Relaxed structures: In4AlGaSe6

In a sheet of In4AlGaSe6, every Se atom was replaced by S or Te. Each began in the structure of In4AlGaSe6, and the atoms and the in-plane lattice relaxed within its symmetry.

A sheet of In4AlGaS6, relaxed in PBEsol (VASP):
12
Lattice="9.905 0.0021 0 -0.7025 3.6615 0 0 0 18.1282" pbc="T T F"
S 2.019 0.387 6.464
S 8.562 1.643 6.642
S 4.984 2.854 6.563
Al 0.041 0.008 7.522
In 2.791 2.434 7.714
In 6.36 1.22 7.89
In 9.193 3.662 10.206
Ga 6.425 1.233 10.511
In 2.832 2.441 10.476
S 8.446 1.62 11.506
S 5.081 2.873 11.527
S 2.056 0.394 11.657

A sheet of In4AlGaTe6, relaxed in PBEsol (VASP):
12
Lattice="11.1224 -0.0035 0 -0.791 4.123 0 0 0 18.6854" pbc="T T F"
Te 2.311 0.443 6.546
Te 5.588 3.209 6.648
Te 9.581 1.838 6.721
Al 0.052 0.01 7.853
In 3.138 2.739 7.994
In 7.134 1.369 8.146
In 0.012 0.002 10.51
Ga 7.189 1.379 10.752
In 3.169 2.745 10.754
Te 9.497 1.822 11.958
Te 5.678 3.227 11.989
Te 2.321 0.445 12.142

A sheet of In4AlGaS6, held on the lattice of In4AlGaSe6, relaxed in PBEsol (VASP):
12
Lattice="10.3371 0.0003 0 -0.7338 3.825 0 0 0 18.4105" pbc="T T F"
S 2.087 0.4 6.714
S 5.179 2.977 6.761
S 8.979 1.723 6.885
Al 0.046 0.009 7.704
In 2.907 2.541 7.857
In 6.638 1.273 7.976
In 9.575 3.82 10.387
Ga 6.71 1.287 10.601
In 2.966 2.552 10.63
S 5.317 3.003 11.55
S 8.775 1.683 11.578
S 2.171 0.416 11.718
